Relaxed structures: Mg2Sc2Zr

In Mg2Sc2Zr, a fraction x of the Zr atoms was replaced by Ti. Every composition used one cell of 15 atoms with 3 of these sites, and the atoms and the lattice relaxed.

Mg2Sc2Zr (Fmmm), relaxed in r2SCAN (VASP):
{"group": "Fmmm", "cell": {"a": 4.608, "b": 4.624, "c": 22.043}, "sites": [["Mg", "8i", 0, 0, 0.2034], ["Sc", "8i", 0, 0, 0.4002], ["Zr", "4a", 0, 0, 0]]}

Mg2Sc2Zr (Fmmm), relaxed in PBEsol (VASP):
{"group": "Fmmm", "cell": {"a": 4.531, "b": 4.561, "c": 22.04}, "sites": [["Mg", "8i", 0, 0, 0.2018], ["Sc", "8i", 0, 0, 0.402], ["Zr", "4a", 0, 0, 0]]}

Mg6Sc6Zr2Ti (Fmmm), relaxed in PBEsol (VASP):
{"group": "Fmmm", "cell": {"a": 4.481, "b": 13.561, "c": 22.015}, "sites": [["Mg", "8i", 0, 0, 0.2013], ["Mg", "16m", 0, 0.1668, 0.299], ["Sc", "8i", 0, 0, 0.4039], ["Sc", "16m", 0, 0.1654, 0.0963], ["Ti", "4a", 0, 0, 0], ["Zr", "8h", 0, 0.1613, 0.5]]}

Mg6Sc6ZrTi2 (Fmmm), relaxed in PBEsol (VASP):
{"group": "Fmmm", "cell": {"a": 4.464, "b": 13.445, "c": 21.843}, "sites": [["Mg", "8i", 0, 0, 0.2003], ["Mg", "16m", 0, 0.1666, 0.2996], ["Sc", "8i", 0, 0, 0.4051], ["Sc", "16m", 0, 0.1683, 0.0939], ["Ti", "8h", 0, 0.1722, 0.5], ["Zr", "4a", 0, 0, 0]]}

Mg2Sc2Ti (Fmmm), relaxed in r2SCAN (VASP):
{"group": "Fmmm", "cell": {"a": 4.52, "b": 4.524, "c": 21.574}, "sites": [["Mg", "8i", 0, 0, 0.2009], ["Sc", "8i", 0, 0, 0.4068], ["Ti", "4a", 0, 0, 0]]}

Mg2Sc2Ti (Fmmm), relaxed in PBEsol (VASP):
{"group": "Fmmm", "cell": {"a": 4.459, "b": 4.459, "c": 21.539}, "sites": [["Mg", "8i", 0, 0, 0.1996], ["Sc", "8i", 0, 0, 0.4082], ["Ti", "4a", 0, 0, 0]]}
